Computed properties of Ba3Hf2PbO9 (P-3m1)

Ba3Hf2PbO9 was modelled from Ba3Hf2ZrO9 (P-3m1) by replacing Zr by Pb.

Method
Structure relaxed by HSE06 in our DFT code. Relaxed separately: r2SCAN (our DFT code), the machine-learned potential SevenNet-0 and r2SCAN+rVV10 (our DFT code).

Computing times, on virtual CPUs of a shared AMD EPYC server
Method | k-points | One run
HSE06 (our DFT code) | 5×5×4 | 64 s on 4 CPUs
HSE06 (VASP) | 3×3×2 | not given
r2SCAN (our DFT code) | 5×5×4 | 63 s on 1 CPU
r2SCAN+rVV10 (our DFT code) | 5×5×4 | 44 s on 1 CPU
TM (VASP) | 5×5×4 | not given
HISS (our DFT code) | 3×3×2 | 93 s on 1 CPU
HSE06+BSE (VASP) | 5×5×3 | not given
SevenNet-0 | n/a | under 1 s on 1 CPU
One run is the wall time to compute the 15-atom cell from scratch, at fixed geometry with those k-points, plus any analysis of its bands, orbitals and charges, which differs between methods. Semilocal runs correct the energies, forces and stresses of HSE06 (VASP) for a coarse k-mesh, and a single run's time leaves them out. The time of a method with +BSE in its name includes its semilocal bands and screening, but not the run whose gap it borrows.

Spin-orbit coupling is left out of the properties listed below, though the crystal holds Pb.

Structure
The crystal is trigonal, P-3m1 (No. 164), with a = 5.942 Å, c = 7.281 Å. Its sites are O 3e (0, 1/2, 0), 6i (0.3393, 0.1696, 0.329); Pb 1b (0, 0, 1/2); Ba 1a (0, 0, 0), 2d (1/3, 2/3, 0.336); Hf 2d (2/3, 1/3, 0.163). Hf has 6 O at 2.07 to 2.08 Å; Pb has 6 O at 2.14 Å.

Stability
At 0 K, PBEsol in our DFT code finds it unstable, with imaginary vibration at the zone centre (down to 82i cm⁻¹).

Properties
Property | Method and value
Band gap (eV) | HSE06 gives 4.65, r2SCAN gives 3.45, r2SCAN+rVV10 gives 3.57
Formation energy (eV/atom) | HSE06 gives −2.869, r2SCAN gives −3.077, SevenNet-0 gives −2.857, r2SCAN+rVV10 gives −3.151
Volume per atom (Å³) | HSE06 gives 14.84, r2SCAN gives 14.93, SevenNet-0 gives 15.32, r2SCAN+rVV10 gives 14.79
Bulk modulus (GPa) | SevenNet-0 gives 135
Shear modulus (GPa) | SevenNet-0 gives 79
Debye temperature from elasticity (K) | SevenNet-0 gives 417
Highest TO phonon at Γ (cm⁻¹) | SevenNet-0 gives 730

In HSE06 the gap is indirect; the valence edge is mainly O p; the conduction edge is mainly Pb s and O p. Excitons were added by the Bethe-Salpeter equation (HSE06+BSE, in VASP), on PBEsol bands moved rigidly to the gap of HSE06. In tests, such excitons' binding energies lay up to 35% above those of published calculations. The ions are held still. In a polar crystal their screening weakens the real binding, at times severalfold if it is well under 1 eV. The equation's k-mesh and limited bands can put its refractive index 5% off, or 10% near the absorption edge. HSE06's gap is often 1 to 3 eV too narrow in a wide-gap crystal, and about 1 eV in a thin film, which puts the excitons too low by as much, and an index up to 15% too high. In HSE06+BSE, the lowest direct exciton's binding energy is 0.78 eV and the mean refractive index at 589 nm is 2.23. The binding energy counts from the smallest direct gap, and that exciton is dark or weak.